Computed properties of MgZn2S2Se (P3m1)

The starting structure is that of ZnS (P6_3mc), with 1/3 of the S replaced by Se and 1/3 of the Zn replaced by Mg in one ordered arrangement.

Our DFT code relaxed the cell in PBE, with our DFT code's soft PAW datasets, plane waves to 420 eV, Gaussian smearing of 0.02 eV. That geometry also served for the hybrid HSE06@PBE (GPAW). A copy was also relaxed with the machine-learned potential SevenNet-0.

Computing times, on virtual CPUs of a shared Intel Xeon (Granite Rapids) server
Method | k-points | One run
PBE (our DFT code) | 8×8×2 | 2 min on 1 CPU
r2SCAN+D3(BJ)-ATM (our DFT code) | 8×8×2 | 68 s on 1 CPU
HSE06@PBE (GPAW) | 5×5×1 | not given
SevenNet-0 | n/a | under 1 s on 1 CPU
One run is the wall time to compute the 12-atom cell from scratch, at fixed geometry with those k-points, plus any analysis of its bands, orbitals and charges, which differs between methods.

The formation energy's elemental references include the S8 molecule.

The crystal is trigonal (P3m1). Its primitive cell in POSCAR format:
MgZn2S2Se
1.0
3.9691 0 0
-1.9845 3.4373 0
0 0 19.5896
Mg S Zn Se
2 4 4 2
Direct
0.6667 0.3333 0.8332
0 0 0.3338
0.6667 0.3333 0.9593
0 0 0.7904
0.3333 0.6667 0.6328
0.3333 0.6667 0.118
0 0 0.67
0.6667 0.3333 0.1548
0.3333 0.6667 0.5125
0.3333 0.6667 0.9975
0 0 0.4664
0.6667 0.3333 0.2812

Property | Method and value
Band gap (eV) | PBE gives 1.68, HSE06@PBE gives 2.66
Formation energy (eV/atom) | PBE gives −0.950, SevenNet-0 gives −0.947
Volume per atom (Å³) | PBE gives 22.27, SevenNet-0 gives 22.32
Bulk modulus (GPa) | SevenNet-0 gives 60
Harmonic-mean electron mass (m_e) | PBE gives 0.169
Harmonic-mean hole mass (m_e) | PBE gives 0.43

In PBE the gap is direct; the valence edge is mainly Se p; the conduction edge is mainly Zn s and S s.

At 0 K, SevenNet-0 finds no imaginary vibration in a supercell of 48 atoms.